Relaxed structures from a DFT study of Al on Zr's site in HfZrO4 (Cmmm)

They can include metastable forms and reference structures, such as a clean host or a free molecule. Learned potentials proposed many of the starting structures, and made any amorphous part.

A periodic cell (AlHf12O48Zr11, net moment 1 μB), relaxed in HSE06:
72
Lattice="6.855 -6.8707 0 -6.855 -6.8707 0 0 0 -9.7154" pbc="T T T"
O 1.356 -10.335 -9.699
Hf -3.425 -10.237 -9.696
Hf -6.784 -6.875 -9.701
Hf -0.066 -6.875 -9.702
O -1.351 -3.464 -9.699
O -4.71 -6.89 -9.588
O -2.14 -6.89 -9.589
O -0.013 -12.411 -8.097
Zr -0.009 -10.311 -8.096
O 3.43 -9 -8.096
O -3.425 -8.908 -8.096
O 0.025 -8.214 -8.097
Al -3.426 -7.026 -8.096
Zr 3.43 -6.834 -8.096
O 0.018 -5.541 -8.096
O -3.425 -4.93 -8.096
O 3.43 -4.725 -8.097
Zr 0.014 -3.44 -8.097
O -0.02 -1.343 -8.096
O -4.71 -6.89 -6.604
O -2.14 -6.89 -6.604
O -1.327 -10.296 -6.47
O 1.356 -10.335 -6.494
Hf -3.425 -10.238 -6.497
Hf -6.785 -6.875 -6.491
Hf -0.066 -6.875 -6.491
O 2.091 -6.868 -6.476
O 4.77 -6.868 -6.476
O -1.351 -3.464 -6.494
O 1.331 -3.426 -6.47
Hf 3.43 -10.212 -6.42
O 0.04 -12.415 -4.866
Zr 0.007 -10.314 -4.856
O -3.425 -8.95 -4.856
O -0.021 -8.208 -4.865
Zr -3.426 -6.848 -4.931
Zr 3.43 -6.81 -4.867
O -0.035 -5.545 -4.866
O -3.425 -4.742 -4.871
O 3.43 -4.726 -4.868
Zr -0.002 -3.444 -4.855
O 0.026 -1.337 -4.865
O 3.43 -8.964 -4.846
Hf -3.425 -10.281 -3.239
O -1.327 -10.32 -3.239
O 1.343 -10.296 -3.239
Hf -6.826 -6.878 -3.239
O -4.744 -6.856 -3.239
O -2.106 -6.856 -3.238
Hf -0.024 -6.878 -3.239
O 2.089 -6.843 -3.239
O 4.771 -6.842 -3.239
Hf -3.425 -3.462 -3.239
O -1.338 -3.426 -3.238
O 1.332 -3.45 -3.239
O 0.04 -12.416 -1.611
Zr 0.007 -10.315 -1.622
O 3.43 -8.965 -1.632
O -3.425 -8.95 -1.622
O -0.02 -8.208 -1.612
Zr 3.43 -6.81 -1.611
O -0.035 -5.545 -1.611
O -3.425 -4.742 -1.607
O 3.43 -4.726 -1.61
Zr -0.002 -3.443 -1.621
O 0.026 -1.337 -1.612
Zr -3.424 -6.848 -1.546
Hf 3.43 -10.212 -0.057
O -1.326 -10.296 -0.007
O 2.091 -6.868 -0.001
O 4.769 -6.868 -0.001
O 1.332 -3.425 -0.007

A periodic cell (AlHf12O48Zr11, charge +3), relaxed in DD-RSH-CAM:
72
Lattice="6.855 -6.8707 0 -6.855 -6.8707 0 0 0 -9.7154" pbc="T T T"
O -1.368 -10.285 -9.692
O 1.334 -10.286 -9.708
Hf 3.43 -10.297 -9.696
Hf 0.24 -6.906 -9.693
Hf 6.736 -6.913 -9.701
O -1.327 -3.413 -9.697
O 1.368 -3.423 -9.708
O -2.636 -7.111 -9.273
O -3.854 -7.819 -9.008
O 0.003 -12.425 -8.119
Zr 0 -10.316 -8.088
O 3.445 -8.951 -8.083
O 0.027 -8.195 -8.099
O -0.042 -5.567 -8.136
O -3.419 -4.718 -8.057
O 3.45 -4.67 -8.106
Zr 0 -3.444 -8.088
O 0.006 -1.331 -8.085
Zr 3.497 -6.888 -8.043
Al -3.314 -6.398 -7.696
O -4.664 -6.797 -6.578
O -1.366 -10.282 -6.482
O 1.331 -10.291 -6.473
Hf -6.78 -6.856 -6.485
Hf 0.004 -6.871 -6.473
O -2.102 -6.834 -6.5
O 2.129 -6.834 -6.486
O 4.78 -6.847 -6.45
O -1.312 -3.427 -6.46
O 1.387 -3.432 -6.5
Hf 3.431 -10.26 -6.438
Hf 3.437 -3.674 -6.316
O 0.045 -12.415 -4.857
O -3.436 -9.025 -4.9
O 0.009 -8.188 -4.855
Zr -3.439 -6.918 -4.912
O 0.036 -5.544 -4.852
O -3.431 -4.794 -4.869
O 0.086 -1.315 -4.864
Zr 0.021 -10.299 -4.845
O 3.429 -9.007 -4.805
Zr 3.421 -6.961 -4.846
O 3.433 -4.829 -4.778
Zr 0.019 -3.429 -4.849
O -2.089 -6.903 -3.297
O 4.776 -6.898 -3.252
Hf -3.417 -10.254 -3.234
O -1.324 -10.321 -3.234
O 1.338 -10.319 -3.213
O -4.711 -6.902 -3.226
Hf 0.034 -6.862 -3.238
O 2.113 -6.908 -3.21
Hf 6.853 -6.87 -3.241
Hf -3.419 -3.519 -3.232
O -1.323 -3.461 -3.245
O 1.345 -3.446 -3.21
Zr -3.374 -6.881 -1.784
Zr 3.482 -6.979 -1.667
O 3.443 -4.814 -1.671
O 0.067 -12.442 -1.577
Zr 0.003 -10.315 -1.609
O -3.367 -8.994 -1.619
O 3.44 -9.024 -1.618
O -0.043 -8.187 -1.582
O -0.088 -5.581 -1.557
O -3.382 -4.837 -1.562
Zr -0.019 -3.436 -1.614
O -0.054 -1.336 -1.629
Hf 3.427 -3.618 -0.154
O -4.772 -7.12 -0.079
O 4.738 -6.859 0
O 2.172 -6.842 0
